Computed properties of Rb2SiF2Cl4 (C2/m)

Rb2SiF2Cl4 was derived from Rb2GeF2Cl4 (C2/m) by replacing Ge by Si.

We optimised the atoms and lattice with plane-wave HSE06 in our DFT code, keeping the symmetry. For comparison we relaxed it with r2SCAN (our DFT code) and r2SCAN+SOC (our DFT code).

Computing times, on virtual CPUs of a shared AMD EPYC server
Method | k-points | One run
HSE06 (our DFT code) | 5×5×5 | 43 s on 4 CPUs
r2SCAN (our DFT code) | 5×5×5 | 54 s on 1 CPU
r2SCAN+SOC (our DFT code) | 5×5×5 | 65 s on 2 CPUs
r2SCAN0 (our DFT code) | 3×3×3 | 59 s on 1 CPU
One run is the wall time to compute the 9-atom cell from scratch, at fixed geometry with those k-points, plus any analysis of its bands, orbitals and charges, which differs between methods. Semilocal runs correct the energies, forces and stresses of r2SCAN0 (our DFT code) for a coarse k-mesh, and a single run's time leaves them out.

The crystal is monoclinic (C2/m). Its primitive cell in extended XYZ format, in Å:
9
Lattice="5.9255 -3.5593 -0.4065 5.9255 3.5593 -0.4065 -3.9349 0 5.867" pbc="T T T"
F 1.239 0 1.083
F 6.677 0 3.971
Cl 3.021 -1.971 4.253
Cl 4.895 1.971 0.801
Cl 4.895 -1.971 0.801
Cl 3.021 1.971 4.253
Si 0 0 0
Rb 0.117 0 4.037
Rb 7.799 0 1.017

Si has 4 Cl at 2.25 and 2 F at 1.65 Å.

Band gap (eV): HSE06 gives 5.96, r2SCAN gives 5.08, r2SCAN+SOC gives 5.08
Formation energy (eV/atom): HSE06 gives −2.189, r2SCAN gives −2.318, r2SCAN+SOC gives −2.318
Volume per atom (Å³): HSE06 gives 26.23, r2SCAN gives 25.03, r2SCAN+SOC gives 25.03
Harmonic-mean electron mass (m_e): r2SCAN gives 0.622, r2SCAN+SOC gives 0.622
Highest TO phonon at Γ (cm⁻¹): HSE06 gives 852, r2SCAN gives 841

In HSE06 the gap is direct. Local-orbital AM05 in the program SIESTA disagrees on the harmonic-mean electron mass, giving 0.793 m_e.

At 0 K, HSE06 finds a vibration that is very soft or unstable.